Relaxed structures: KThCuS3

One point defect at a time was put into KThCuS3: S vacancy (5-fold site); Cu vacancy. The perfect cell has 36 atoms. Its lattice was held, and the atoms relaxed.

KThCuS3 (Cmcm), relaxed in r2SCAN:
{"group": "Cmcm", "cell": {"a": 4.084, "b": 13.927, "c": 10.596}, "sites": [["Cu", "4c", 0, 0.4687, 0.75], ["K", "4c", 0, 0.2559, 0.25], ["S", "4c", 0, 0.064, 0.75], ["S", "8f", 0, 0.3748, 0.5701], ["Th", "4a", 0, 0, 0]]}

A neutral S vacancy (5-fold site) in KThCuS3 (Cmcm), 36-atom cell, relaxed in r2SCAN:
35
Lattice="6.1265 -6.9635 0 -6.1265 -6.9635 0 0 0 -10.5965" pbc="T T T"
Th 2.042 -6.988 -10.575
S -4.084 -5.235 -9.852
S -0.004 -5.242 -9.828
S 4.088 -5.242 -9.828
K 2.042 -3.436 -8.082
K -0.007 -10.351 -7.955
K -2.035 -3.387 -7.955
S -2.069 -7.853 -7.897
S 2.042 -7.852 -7.915
Cu -4.084 -6.535 -7.922
Cu -0.014 -6.521 -7.908
Cu 4.099 -6.521 -7.908
S 0.027 -0.889 -7.897
S -4.084 -5.156 -6.062
S 0.008 -5.203 -6.003
S 4.076 -5.203 -6.003
Th 2.042 -6.981 -5.266
Th 0.021 -13.858 -5.241
Th -2.063 -6.895 -5.241
S -0.043 -8.69 -4.547
S 4.127 -8.69 -4.547
Cu -4.084 -7.62 -3.123
S -0.095 -12.992 -2.613
K 2.042 -10.563 -2.629
K -2.054 -10.518 -2.623
Cu 0.004 -7.398 -2.624
Cu 4.08 -7.398 -2.624
S 2.042 -6.085 -2.623
S -1.947 -6.028 -2.613
K 0.012 -3.554 -2.623
S -4.084 -8.649 -0.916
S 0 -8.727 -0.72
S 4.084 -8.727 -0.72
Th -2.047 -6.975 -0.007
Th 0.005 -0.011 -0.007

A neutral S vacancy (5-fold site) in KThCuS3 (Cmcm), 36-atom cell, relaxed in PBEsol:
35
Lattice="6.0462 -6.9049 0 -6.0462 -6.9049 0 0 0 -10.4607" pbc="T T T"
Th 2.015 -6.93 -10.44
S -4.031 -5.187 -9.713
S -0.004 -5.198 -9.689
S 4.035 -5.198 -9.689
K 2.015 -3.417 -7.974
K -0.007 -10.276 -7.863
K -2.008 -3.371 -7.863
S -2.039 -7.809 -7.795
S 2.015 -7.809 -7.813
Cu -4.031 -6.509 -7.823
Cu -0.01 -6.502 -7.805
Cu 4.041 -6.502 -7.805
S 0.023 -0.904 -7.795
S -4.031 -5.105 -6.003
S 0.005 -5.161 -5.935
S 4.026 -5.161 -5.935
Th 0.025 -13.742 -5.182
Th 2.015 -6.923 -5.198
Th -2.041 -6.837 -5.182
S -0.047 -8.617 -4.481
S 4.078 -8.617 -4.481
Cu -4.031 -7.468 -3.014
S -0.07 -12.875 -2.579
K 2.015 -10.46 -2.598
K -2.029 -10.419 -2.601
Cu 0.002 -7.306 -2.592
Cu 4.029 -7.306 -2.592
S -1.946 -5.97 -2.579
S 2.015 -6.012 -2.589
K 0.014 -3.514 -2.601
S -4.031 -8.582 -0.911
S 0 -8.659 -0.727
S 4.03 -8.659 -0.727
Th -2.022 -6.921 -0.004
Th 0.007 -0.016 -0.004

A neutral Cu vacancy in KThCuS3 (Cmcm), 36-atom cell, spin-polarized, relaxed in r2SCAN:
{"group": "Amm2", "cell": {"a": 10.596, "b": 12.253, "c": 13.927}, "sites": [["Cu", "2a", 0, 0, 0.8651], ["Cu", "4d", 0, 0.1672, 0.363], ["Cu", "4e", 0.5, 0.1634, 0.3015], ["K", "2a", 0, 0, 0.5929], ["K", "2b", 0.5, 0, 0.0715], ["K", "4d", 0, 0.168, 0.0879], ["K", "4e", 0.5, 0.1599, 0.5828], ["S", "2a", 0, 0, 0.2718], ["S", "2b", 0.5, 0, 0.3969], ["S", "4c", 0.1824, 0, 0.9576], ["S", "4c", 0.3043, 0, 0.7046], ["S", "4d", 0, 0.1667, 0.7764], ["S", "4e", 0.5, 0.1835, 0.9033], ["S", "8f", 0.1798, 0.167, 0.4565], ["S", "8f", 0.3202, 0.1652, 0.2063], ["Th", "4c", 0.2519, 0, 0.3331], ["Th", "8f", 0.2579, 0.1656, 0.8313]]}

A neutral Cu vacancy in KThCuS3 (Cmcm), 36-atom cell, spin-polarized, relaxed in PBEsol:
{"group": "Amm2", "cell": {"a": 10.461, "b": 12.092, "c": 13.81}, "sites": [["Cu", "2a", 0, 0, 0.8637], ["Cu", "4d", 0, 0.1666, 0.3613], ["Cu", "4e", 0.5, 0.1627, 0.3035], ["K", "2a", 0, 0, 0.5924], ["K", "2b", 0.5, 0, 0.072], ["K", "4d", 0, 0.1678, 0.0871], ["K", "4e", 0.5, 0.1601, 0.5838], ["S", "2a", 0, 0, 0.2692], ["S", "2b", 0.5, 0, 0.3987], ["S", "4c", 0.1814, 0, 0.958], ["S", "4c", 0.3048, 0, 0.7045], ["S", "4d", 0, 0.1667, 0.7737], ["S", "4e", 0.5, 0.1841, 0.9047], ["S", "8f", 0.1787, 0.1671, 0.4573], ["S", "8f", 0.3214, 0.1649, 0.2061], ["Th", "4c", 0.251, 0, 0.3334], ["Th", "8f", 0.2567, 0.1659, 0.8315]]}
